Relaxed structures: Zr2PdGa

Films of Zr2PdGa with (110) faces were cut to different thicknesses. Each has the bulk's composition, and bare surfaces. The in-plane lattice was held at the bulk's, and all atoms relaxed.

The (110) surface of Zr2PdGa (P4/mmm), 4.3 Å film, relaxed in r2SCAN:
8
Lattice="7.8266 0 0 0 4.3297 0 0 0 15.1358" pbc="T T F"
Zr 1.911 2.165 6.44
Zr 5.915 2.165 6.44
Ga 3.913 0 6.565
Pd 0 0 6.717
Pd 0 2.165 8.419
Ga 3.913 2.165 8.571
Zr 1.911 0 8.696
Zr 5.915 0 8.696

The (110) surface of Zr2PdGa (P4/mmm), 4.3 Å film, relaxed in PBEsol:
8
Lattice="7.8145 0 0 0 4.2717 0 0 0 15.1358" pbc="T T F"
Zr 1.895 2.136 6.452
Zr 5.92 2.136 6.452
Ga 3.907 0 6.591
Pd 0 0 6.716
Pd 0 2.136 8.42
Ga 3.907 2.136 8.545
Zr 1.895 0 8.684
Zr 5.92 0 8.684

The (110) surface of Zr2PdGa (P4/mmm), 4.3 Å film, relaxed in r2SCAN+SOC:
8
Lattice="7.8279 0 0 0 4.3292 0 0 0 15.1358" pbc="T T F"
Zr 1.912 2.165 6.44
Zr 5.916 2.165 6.44
Ga 3.914 0 6.565
Pd 0 0 6.718
Pd 0 2.165 8.418
Ga 3.914 2.165 8.571
Zr 1.912 0 8.695
Zr 5.916 0 8.695

The (110) surface of Zr2PdGa (P4/mmm), 6.4 Å film, relaxed in r2SCAN:
12
Lattice="7.8266 0 0 0 4.3297 0 0 0 17.2717" pbc="T T F"
Ga 3.913 0 6.438
Zr 1.837 2.165 6.502
Zr 5.989 2.165 6.502
Pd 0 0 6.617
Zr 1.997 0 8.636
Zr 5.829 0 8.636
Pd 0 2.165 8.636
Ga 3.913 2.165 8.636
Pd 0 0 10.654
Ga 3.913 0 10.833
Zr 1.837 2.165 10.77
Zr 5.989 2.165 10.77

The (110) surface of Zr2PdGa (P4/mmm), 6.4 Å film, relaxed in PBEsol:
12
Lattice="7.8145 0 0 0 4.2717 0 0 0 17.2717" pbc="T T F"
Ga 3.907 0 6.458
Zr 1.824 2.136 6.526
Zr 5.99 2.136 6.526
Pd 0 0 6.645
Zr 1.998 0 8.636
Zr 5.816 0 8.636
Pd 0 2.136 8.636
Ga 3.907 2.136 8.636
Pd 0 0 10.627
Zr 1.824 2.136 10.745
Zr 5.99 2.136 10.745
Ga 3.907 0 10.814

The (110) surface of Zr2PdGa (P4/mmm), 6.4 Å film, relaxed in r2SCAN+SOC:
12
Lattice="7.8279 0 0 0 4.3292 0 0 0 17.2717" pbc="T T F"
Ga 3.914 0 6.439
Zr 1.838 2.165 6.501
Zr 5.99 2.165 6.501
Pd 0 0 6.62
Zr 1.997 0 8.636
Zr 5.831 0 8.636
Pd 0 2.165 8.636
Ga 3.914 2.165 8.636
Pd 0 0 10.652
Ga 3.914 0 10.833
Zr 1.838 2.165 10.771
Zr 5.99 2.165 10.771

The (110) surface of Zr2PdGa (P4/mmm), 8.5 Å film, relaxed in r2SCAN:
16
Lattice="7.8266 0 0 0 4.3297 0 0 0 19.4075" pbc="T T F"
Ga 3.913 0 6.438
Zr 1.798 2.165 6.424
Zr 6.028 2.165 6.424
Pd 0 0 6.653
Ga 3.913 2.165 8.472
Zr 1.988 0 8.644
Zr 5.838 0 8.644
Pd 0 2.165 8.612
Pd 0 0 10.796
Zr 1.988 2.165 10.764
Zr 5.838 2.165 10.764
Ga 3.913 0 10.936
Pd 0 2.165 12.755
Zr 1.798 0 12.984
Zr 6.028 0 12.984
Ga 3.913 2.165 12.97

The (110) surface of Zr2PdGa (P4/mmm), 8.5 Å film, relaxed in PBEsol:
16
Lattice="7.8145 0 0 0 4.2717 0 0 0 19.4075" pbc="T T F"
Ga 3.907 0 6.471
Zr 1.782 2.136 6.461
Zr 6.033 2.136 6.461
Pd 0 0 6.706
Ga 3.907 2.136 8.475
Pd 0 2.136 8.642
Zr 1.994 0 8.658
Zr 5.82 0 8.658
Zr 1.994 2.136 10.75
Zr 5.82 2.136 10.75
Pd 0 0 10.765
Ga 3.907 0 10.932
Pd 0 2.136 12.702
Zr 1.782 0 12.946
Zr 6.033 0 12.946
Ga 3.907 2.136 12.937

The (110) surface of Zr2PdGa (P4/mmm), 8.5 Å film, relaxed in r2SCAN+SOC:
16
Lattice="7.8279 0 0 0 4.3292 0 0 0 19.4075" pbc="T T F"
Ga 3.914 0 6.437
Zr 1.8 2.165 6.424
Zr 6.028 2.165 6.424
Pd 0 0 6.657
Ga 3.914 2.165 8.471
Zr 1.989 0 8.643
Zr 5.839 0 8.643
Pd 0 2.165 8.612
Pd 0 0 10.796
Zr 1.989 2.165 10.764
Zr 5.839 2.165 10.764
Ga 3.914 0 10.936
Pd 0 2.165 12.751
Zr 1.8 0 12.984
Zr 6.028 0 12.984
Ga 3.914 2.165 12.97

The (110) surface of Zr2PdGa (P4/mmm), 10.7 Å film, relaxed in r2SCAN:
20
Lattice="7.8266 0 0 0 4.3297 0 0 0 21.5434" pbc="T T F"
Ga 3.913 0 6.411
Zr 1.821 2.165 6.445
Zr 6.006 2.165 6.445
Pd 0 0 6.637
Ga 3.913 2.165 8.489
Zr 1.986 0 8.607
Zr 5.841 0 8.607
Pd 0 2.165 8.604
Pd 0 0 10.772
Ga 3.913 0 10.772
Zr 1.949 2.165 10.772
Zr 5.877 2.165 10.772
Zr 1.986 0 12.936
Zr 5.841 0 12.936
Pd 0 2.165 12.939
Ga 3.913 2.165 13.055
Pd 0 0 14.907
Ga 3.913 0 15.133
Zr 1.821 2.165 15.099
Zr 6.006 2.165 15.099

The (110) surface of Zr2PdGa (P4/mmm), 10.7 Å film, relaxed in PBEsol:
20
Lattice="7.8145 0 0 0 4.2717 0 0 0 21.5434" pbc="T T F"
Ga 3.907 0 6.458
Zr 1.807 2.136 6.497
Zr 6.007 2.136 6.497
Pd 0 0 6.688
Ga 3.907 2.136 8.514
Zr 1.984 0 8.634
Zr 5.831 0 8.634
Pd 0 2.136 8.64
Pd 0 0 10.772
Ga 3.907 0 10.772
Zr 1.944 2.136 10.772
Zr 5.871 2.136 10.772
Zr 1.984 0 12.909
Zr 5.831 0 12.909
Pd 0 2.136 12.903
Ga 3.907 2.136 13.03
Pd 0 0 14.855
Zr 1.807 2.136 15.046
Zr 6.007 2.136 15.046
Ga 3.907 0 15.085

The (110) surface of Zr2PdGa (P4/mmm), 10.7 Å film, relaxed in r2SCAN+SOC:
20
Lattice="7.8279 0 0 0 4.3292 0 0 0 21.5434" pbc="T T F"
Ga 3.914 0 6.411
Zr 1.821 2.165 6.441
Zr 6.007 2.165 6.441
Pd 0 0 6.64
Ga 3.914 2.165 8.487
Zr 1.985 0 8.607
Zr 5.843 0 8.607
Pd 0 2.165 8.606
Pd 0 0 10.772
Ga 3.914 0 10.772
Zr 1.95 2.165 10.772
Zr 5.877 2.165 10.772
Zr 1.985 0 12.936
Zr 5.843 0 12.936
Pd 0 2.165 12.938
Ga 3.914 2.165 13.056
Pd 0 0 14.904
Ga 3.914 0 15.133
Zr 1.821 2.165 15.102
Zr 6.007 2.165 15.102
